Relaxed structures: CdO

In strained CdO, one Cd atom in 18 was replaced by Al, Y or In. All runs used one cell of 36 atoms, in which the atoms and the lattice normal to the strained plane relaxed.

CdO (P63mc), under -1% of biaxial strain in the (0001) plane, relaxed in r2SCAN (VASP):
{"group": "P6_3mc", "cell": {"a": 3.601, "c": 5.834}, "sites": [["Cd", "2b", "1/3", "2/3", 0.4992], ["O", "2b", "1/3", "2/3", 0.1205]]}

Al substituting for Cd in CdO (P63mc), under -1% of biaxial strain in the (0001) plane, 1 in 18, relaxed in PBEsol (VASP):
{"group": "R3m", "cell": {"a": 10.804, "c": 17.009}, "sites": [["Al", "3a", 0, 0, 0.946], ["Cd", "3a", 0, 0, 0.2786], ["Cd", "3a", 0, 0, 0.6067], ["Cd", "9b", 0.1088, 0.2175, 0.1085], ["Cd", "9b", 0.1089, 0.2179, 0.78], ["Cd", "9b", 0.1091, 0.5546, 0.1085], ["Cd", "18c", 0.0008, 0.3292, 0.9431], ["O", "3a", 0, 0, 0.0521], ["O", "3a", 0, 0, 0.4071], ["O", "3a", 0, 0, 0.7363], ["O", "9b", 0.0921, 0.1842, 0.9131], ["O", "9b", 0.1081, 0.5541, 0.2379], ["O", "9b", 0.1103, 0.5552, 0.905], ["O", "18c", 0.0038, 0.3342, 0.7396]]}

Al substituting for Cd in CdO (P63mc), under -1% of biaxial strain in the (0001) plane, 1 in 18, relaxed in r2SCAN (VASP):
{"group": "R3m", "cell": {"a": 10.804, "c": 17.153}, "sites": [["Al", "3a", 0, 0, 0.9459], ["Cd", "3a", 0, 0, 0.279], ["Cd", "3a", 0, 0, 0.6075], ["Cd", "9b", 0.1085, 0.2169, 0.1085], ["Cd", "9b", 0.1089, 0.2178, 0.7807], ["Cd", "9b", 0.1091, 0.5546, 0.1091], ["Cd", "18c", 0.001, 0.3293, 0.9435], ["O", "3a", 0, 0, 0.0505], ["O", "3a", 0, 0, 0.4066], ["O", "3a", 0, 0, 0.7363], ["O", "9b", 0.0914, 0.1829, 0.9131], ["O", "9b", 0.108, 0.554, 0.2376], ["O", "9b", 0.1105, 0.5553, 0.9042], ["O", "18c", 0.0039, 0.3342, 0.7392]]}

Y substituting for Cd in CdO (P63mc), under -1% of biaxial strain in the (0001) plane, 1 in 18, relaxed in PBEsol (VASP):
{"group": "R3m", "cell": {"a": 10.804, "c": 17.418}, "sites": [["Cd", "3a", 0, 0, 0.2818], ["Cd", "3a", 0, 0, 0.6146], ["Cd", "9b", 0.1064, 0.5532, 0.4415], ["Cd", "9b", 0.1109, 0.2217, 0.1111], ["Cd", "9b", 0.111, 0.2221, 0.4468], ["Cd", "18c", 0.0015, 0.3373, 0.9443], ["O", "3a", 0, 0, 0.0632], ["O", "3a", 0, 0, 0.4073], ["O", "3a", 0, 0, 0.7432], ["O", "9b", 0.1094, 0.2187, 0.2365], ["O", "9b", 0.1094, 0.2187, 0.9043], ["O", "9b", 0.1107, 0.5553, 0.2403], ["O", "18c", 0.0021, 0.3342, 0.0707], ["Y", "3a", 0, 0, 0.9401]]}

Y substituting for Cd in CdO (P63mc), under -1% of biaxial strain in the (0001) plane, 1 in 18, relaxed in r2SCAN (VASP):
{"group": "R3m", "cell": {"a": 10.804, "c": 17.592}, "sites": [["Cd", "3a", 0, 0, 0.2825], ["Cd", "3a", 0, 0, 0.6153], ["Cd", "9b", 0.1061, 0.5531, 0.4419], ["Cd", "9b", 0.1108, 0.2216, 0.1114], ["Cd", "9b", 0.111, 0.2221, 0.4474], ["Cd", "18c", 0.0017, 0.3378, 0.9447], ["O", "3a", 0, 0, 0.0626], ["O", "3a", 0, 0, 0.4069], ["O", "3a", 0, 0, 0.743], ["O", "9b", 0.1091, 0.2183, 0.2359], ["O", "9b", 0.1095, 0.219, 0.9038], ["O", "9b", 0.1106, 0.5553, 0.24], ["O", "18c", 0.0023, 0.3344, 0.0703], ["Y", "3a", 0, 0, 0.9401]]}

In substituting for Cd in CdO (P63mc), under -1% of biaxial strain in the (0001) plane, 1 in 18, relaxed in PBEsol (VASP) (doubtful):
{"group": "R3m", "cell": {"a": 10.804, "c": 17.359}, "sites": [["Cd", "3a", 0, 0, 0.2803], ["Cd", "3a", 0, 0, 0.6115], ["Cd", "9b", 0.1103, 0.5551, 0.4431], ["Cd", "9b", 0.1109, 0.5554, 0.112], ["Cd", "9b", 0.1111, 0.2221, 0.1105], ["Cd", "18c", 0.0004, 0.335, 0.9445], ["In", "3a", 0, 0, 0.9428], ["O", "3a", 0, 0, 0.0632], ["O", "3a", 0, 0, 0.4063], ["O", "3a", 0, 0, 0.7394], ["O", "9b", 0.106, 0.2121, 0.9063], ["O", "9b", 0.1101, 0.555, 0.239], ["O", "9b", 0.1102, 0.2204, 0.237], ["O", "18c", 0.0002, 0.3331, 0.0714]]}

In substituting for Cd in CdO (P63mc), under -1% of biaxial strain in the (0001) plane, 1 in 18, relaxed in r2SCAN (VASP):
{"group": "R3m", "cell": {"a": 10.804, "c": 17.512}, "sites": [["Cd", "3a", 0, 0, 0.2809], ["Cd", "3a", 0, 0, 0.6121], ["Cd", "9b", 0.1101, 0.555, 0.4435], ["Cd", "9b", 0.1109, 0.5554, 0.1126], ["Cd", "9b", 0.1109, 0.2218, 0.1107], ["Cd", "18c", 0.0006, 0.3353, 0.9448], ["In", "3a", 0, 0, 0.9428], ["O", "3a", 0, 0, 0.062], ["O", "3a", 0, 0, 0.4061], ["O", "3a", 0, 0, 0.7392], ["O", "9b", 0.1057, 0.2114, 0.9061], ["O", "9b", 0.11, 0.555, 0.2388], ["O", "9b", 0.11, 0.2201, 0.2364], ["O", "18c", 0.0002, 0.3338, 0.7376]]}
